Relaxed structures: Zr3TiZn8

A uniaxial stress strained Zr3TiZn8 along [0001]. Positive strain is tensile. Indices refer to the conventional cell of the ordered crystal (R3m). On the cubic axes of the simpler crystal in which Ti and Zr aren't told apart, [0001] is of the type <111>. The atoms and the rest of the lattice relaxed, so that the only stress is the imposed one.

Zr3TiZn8 (R3m), relaxed in r2SCAN (VASP):
{"group": "R3m", "cell": {"a": 5.148, "c": 25.231}, "sites": [["Ti", "3a", 0, 0, 0.8738], ["Zn", "3a", 0, 0, 0.1877], ["Zn", "3a", 0, 0, 0.6875], ["Zn", "9b", 0.0013, 0.5007, 0.4384], ["Zn", "9b", 0.1667, 0.3334, 0.2701], ["Zr", "3a", 0, 0, 0.3758], ["Zr", "3a", 0, 0, 0.502], ["Zr", "3a", 0, 0, 0.9977]]}

Zr3TiZn8 (R3m), relaxed in PBEsol (Quantum ESPRESSO):
{"group": "R3m", "cell": {"a": 5.098, "c": 24.989}, "sites": [["Ti", "3a", 0, 0, 0.8741], ["Zn", "3a", 0, 0, 0.1878], ["Zn", "3a", 0, 0, 0.6875], ["Zn", "9b", 0.0013, 0.5007, 0.4384], ["Zn", "9b", 0.1668, 0.3335, 0.27], ["Zr", "3a", 0, 0, 0.3756], ["Zr", "3a", 0, 0, 0.5016], ["Zr", "3a", 0, 0, 0.9981]]}

Zr3TiZn8 (R3m), +0.75% uniaxial strain along [0001], relaxed in r2SCAN (VASP):
{"group": "R3m", "cell": {"a": 5.137, "c": 25.422}, "sites": [["Ti", "3a", 0, 0, 0.1261], ["Zn", "3a", 0, 0, 0.3125], ["Zn", "3a", 0, 0, 0.8123], ["Zn", "9b", 0.0001, 0.5001, 0.0633], ["Zn", "9b", 0.1673, 0.3346, 0.8949], ["Zr", "3a", 0, 0, 0.0023], ["Zr", "3a", 0, 0, 0.4979], ["Zr", "3a", 0, 0, 0.6242]]}

Zr3TiZn8 (R3m), +0.75% uniaxial strain along [0001], relaxed in PBEsol (Quantum ESPRESSO):
{"group": "R3m", "cell": {"a": 5.087, "c": 25.171}, "sites": [["Ti", "3a", 0, 0, 0.8741], ["Zn", "3a", 0, 0, 0.1877], ["Zn", "3a", 0, 0, 0.6875], ["Zn", "9b", 0.0013, 0.5006, 0.4384], ["Zn", "9b", 0.1668, 0.3335, 0.27], ["Zr", "3a", 0, 0, 0.3755], ["Zr", "3a", 0, 0, 0.5018], ["Zr", "3a", 0, 0, 0.9982]]}

Zr3TiZn8 (R3m), +1.5% uniaxial strain along [0001], relaxed in r2SCAN (VASP):
{"group": "R3m", "cell": {"a": 5.127, "c": 25.611}, "sites": [["Ti", "3a", 0, 0, 0.874], ["Zn", "3a", 0, 0, 0.1877], ["Zn", "3a", 0, 0, 0.6874], ["Zn", "9b", 0.0012, 0.5006, 0.4384], ["Zn", "9b", 0.1667, 0.3335, 0.27], ["Zr", "3a", 0, 0, 0.3758], ["Zr", "3a", 0, 0, 0.5022], ["Zr", "3a", 0, 0, 0.9976]]}

Zr3TiZn8 (R3m), +1.5% uniaxial strain along [0001], relaxed in PBEsol (Quantum ESPRESSO):
{"group": "R3m", "cell": {"a": 5.077, "c": 25.359}, "sites": [["Ti", "3a", 0, 0, 0.1259], ["Zn", "3a", 0, 0, 0.3125], ["Zn", "3a", 0, 0, 0.8122], ["Zn", "9b", 0.0002, 0.5001, 0.0633], ["Zn", "9b", 0.1673, 0.3345, 0.895], ["Zr", "3a", 0, 0, 0.0018], ["Zr", "3a", 0, 0, 0.498], ["Zr", "3a", 0, 0, 0.6245]]}

Zr3TiZn8 (R3m), +2.25% uniaxial strain along [0001], relaxed in r2SCAN (VASP):
{"group": "R3m", "cell": {"a": 5.117, "c": 25.8}, "sites": [["Ti", "3a", 0, 0, 0.1257], ["Zn", "3a", 0, 0, 0.3126], ["Zn", "3a", 0, 0, 0.8123], ["Zn", "9b", 0.0002, 0.5001, 0.0634], ["Zn", "9b", 0.1672, 0.3345, 0.8949], ["Zr", "3a", 0, 0, 0.0024], ["Zr", "3a", 0, 0, 0.4978], ["Zr", "3a", 0, 0, 0.6242]]}

Zr3TiZn8 (R3m), +2.25% uniaxial strain along [0001], relaxed in PBEsol (Quantum ESPRESSO):
{"group": "R3m", "cell": {"a": 5.067, "c": 25.546}, "sites": [["Ti", "3a", 0, 0, 0.8742], ["Zn", "3a", 0, 0, 0.1877], ["Zn", "3a", 0, 0, 0.6875], ["Zn", "9b", 0.0011, 0.5006, 0.4384], ["Zn", "9b", 0.1668, 0.3336, 0.2698], ["Zr", "3a", 0, 0, 0.3754], ["Zr", "3a", 0, 0, 0.5021], ["Zr", "3a", 0, 0, 0.9982]]}

Zr3TiZn8 (R3m), +2.25% uniaxial strain along [0001], other dimensions held, relaxed in r2SCAN (VASP):
{"group": "R3m", "cell": {"a": 5.148, "c": 25.8}, "sites": [["Ti", "3a", 0, 0, 0.1259], ["Zn", "3a", 0, 0, 0.3126], ["Zn", "3a", 0, 0, 0.8123], ["Zn", "9b", 0.0002, 0.5001, 0.0633], ["Zn", "9b", 0.1673, 0.3345, 0.8949], ["Zr", "3a", 0, 0, 0.0024], ["Zr", "3a", 0, 0, 0.4978], ["Zr", "3a", 0, 0, 0.6242]]}

Zr3TiZn8 (R3m), +2.25% uniaxial strain along [0001], other dimensions held, relaxed in PBEsol (Quantum ESPRESSO):
{"group": "R3m", "cell": {"a": 5.098, "c": 25.546}, "sites": [["Ti", "3a", 0, 0, 0.1258], ["Zn", "3a", 0, 0, 0.3125], ["Zn", "3a", 0, 0, 0.8122], ["Zn", "9b", 0.0003, 0.5001, 0.0634], ["Zn", "9b", 0.1672, 0.3345, 0.8949], ["Zr", "3a", 0, 0, 0.0019], ["Zr", "3a", 0, 0, 0.498], ["Zr", "3a", 0, 0, 0.6245]]}
